Relaxed structures: FeCoB

A uniaxial stress strained FeCoB along [001]. Positive strain is tensile. Indices refer to the conventional cell of the ordered crystal (Pbcm). On the tetragonal axes of the simpler crystal in which Fe and Co aren't told apart, [001] is of the type <001>. The atoms and the rest of the lattice relaxed, so that the only stress is the imposed one.

FeCoB (Pbcm), -0.75% uniaxial strain along [001], spin-polarized, relaxed in PBE (VASP):
{"group": "Pbcm", "cell": {"a": 5.037, "b": 5.042, "c": 4.173}, "sites": [["B", "4c", 0.2578, 0.25, 0], ["Co", "4d", 0.4143, 0.584, 0.75], ["Fe", "4d", 0.0835, 0.5876, 0.25]]}

FeCoB (Pbcm), +0.75% uniaxial strain along [001], spin-polarized, relaxed in PBE (VASP):
{"group": "Pbcm", "cell": {"a": 5.014, "b": 5.02, "c": 4.236}, "sites": [["B", "4c", 0.258, 0.25, 0], ["Co", "4d", 0.4158, 0.5824, 0.75], ["Fe", "4d", 0.0826, 0.5865, 0.25]]}

FeCoB (Pbcm), +1.5% uniaxial strain along [001], spin-polarized, relaxed in PBE (VASP):
{"group": "Pbcm", "cell": {"a": 5.003, "b": 5.01, "c": 4.267}, "sites": [["B", "4c", 0.2581, 0.25, 0], ["Co", "4d", 0.4165, 0.5816, 0.75], ["Fe", "4d", 0.0821, 0.5859, 0.25]]}

FeCoB (Pbcm), +1.5% uniaxial strain along [001], other dimensions held, spin-polarized, relaxed in PBE (VASP):
{"group": "Pbcm", "cell": {"a": 5.026, "b": 5.031, "c": 4.267}, "sites": [["B", "4c", 0.2583, 0.25, 0], ["Co", "4d", 0.4165, 0.5817, 0.75], ["Fe", "4d", 0.0822, 0.586, 0.25]]}
